Computed properties of LiNa2AgO2 (C2/c)

This crystal was derived from LiAg3O2 (Ibam) by replacing 66.7% of the Ag by Na in an ordered pattern.

PBE: plane-wave DFT (our DFT code), gave the structure
HSE06@PBE: hybrid DFT (GPAW), at the PBE geometry
MACE-MPA-0: machine-learned potential, relaxed for itself

Computing times, on virtual CPUs of a shared Intel Xeon (Granite Rapids) server
Method | k-points | One run
PBE (our DFT code) | 6×6×6 | 98 s on 1 CPU
r2SCAN+rVV10 (our DFT code) | 6×6×6 | 97 s on 1 CPU
HSE06@PBE (GPAW) | 3×3×3 | not given
MACE-MPA-0 | n/a | under 1 s on 1 CPU
One run is the wall time to compute the 12-atom cell from scratch, at fixed geometry with those k-points, plus any analysis of its bands, orbitals and charges, which differs between methods.

A machine-learned potential finds that this structure, once disturbed, distorts and gains at least 79 meV per atom.

data_LiNa2AgO2
_symmetry_space_group_name_H-M 'C2/c'
_symmetry_Int_Tables_number 15
_cell_length_a 11.56
_cell_length_b 6.063
_cell_length_c 5.737
_cell_angle_alpha 90
_cell_angle_beta 114.13
_cell_angle_gamma 90
loop_
_atom_site_label
_atom_site_fract_x
_atom_site_fract_y
_atom_site_fract_z
Li1 0 0.4893 0.25
O1 0.1005 0.682 0.0911
Ag1 0.25 0.75 0
Na1 0.25 0.25 0
Na2 0 0 0

Li has 4 O at 2.10 Å.

At 0 K, PBE finds it unstable, with imaginary vibration at the zone centre (down to 80i cm⁻¹).

Property | Method and value
Band gap (eV) | PBE gives 1.66, HSE06@PBE gives 2.96
Formation energy (eV/atom) | PBE gives −1.026, MACE-MPA-0 gives −1.106
Volume per atom (Å³) | PBE gives 15.29, MACE-MPA-0 gives 15.38
Bulk modulus (GPa) | MACE-MPA-0 gives 42
Harmonic-mean electron mass (m_e) | PBE gives 0.863

In PBE the gap is indirect; the valence edge is mainly O p; the conduction edge is mainly Na s, Ag d and O p. Local-orbital PBEsol+D3 in the program SIESTA disagrees on the volume per atom, giving 14.15 Å³.